Relaxed structures: La2BiO2

Films of La2BiO2 with (100) faces were cut to different thicknesses. Each has the bulk's composition, and bare surfaces. Indices refer to the conventional cell of the ordered crystal (I4/mmm). The in-plane lattice was held at the bulk's, and all atoms relaxed.

La2BiO2 (I4/mmm), relaxed in PBE (Quantum ESPRESSO):
{"group": "I4/mmm", "cell": {"a": 4.093, "c": 14.302}, "sites": [["Bi", "2a", 0, 0, 0], ["La", "4e", 0, 0, 0.335], ["O", "4d", 0, 0.5, 0.25]]}

The (100) surface of La2BiO2 (I4/mmm), 4.1 Å film, relaxed in PBE (Quantum ESPRESSO):
10
Lattice="14.3038 0 0 0 4.0928 0 0 0 15.0441" pbc="T T F"
Bi 0 0 5.627
La 2.712 2.046 6.324
La 11.592 2.046 6.324
O 3.782 0 6.54
O 10.522 0 6.54
O 3.37 2.046 8.504
O 10.934 2.046 8.504
La 4.44 0 8.72
La 9.864 0 8.72
Bi 7.152 2.046 9.417

The (100) surface of La2BiO2 (I4/mmm), 6.1 Å film, relaxed in PBE (Quantum ESPRESSO):
15
Lattice="14.3038 0 0 0 4.0928 0 0 0 17.0883" pbc="T T F"
O 3.273 0 6.49
O 11.031 0 6.49
La 2.314 2.046 6.578
La 11.99 2.046 6.578
Bi 7.152 2.046 7.033
Bi 0 0 8.544
La 4.696 0 8.544
La 9.608 0 8.544
O 3.426 2.046 8.544
O 10.878 2.046 8.544
Bi 7.152 2.046 10.055
La 2.314 2.046 10.51
La 11.99 2.046 10.51
O 3.273 0 10.598
O 11.031 0 10.598

The (100) surface of La2BiO2 (I4/mmm), 8.2 Å film, relaxed in PBE (Quantum ESPRESSO):
20
Lattice="14.3038 0 0 0 4.0928 0 0 0 19.1324" pbc="T T F"
O 3.169 0 6.496
O 11.135 0 6.496
La 2.187 2.046 6.682
La 12.117 2.046 6.682
Bi 7.152 2.046 7.122
La 4.679 0 8.387
La 9.624 0 8.387
O 3.459 2.046 8.539
O 10.845 2.046 8.539
Bi 0 0 8.772
Bi 7.152 2.046 10.361
O 3.693 0 10.593
O 10.611 0 10.593
La 2.473 2.046 10.745
La 11.831 2.046 10.745
Bi 0 0 12.01
La 4.965 0 12.451
La 9.339 0 12.451
O 3.983 2.046 12.636
O 10.321 2.046 12.636
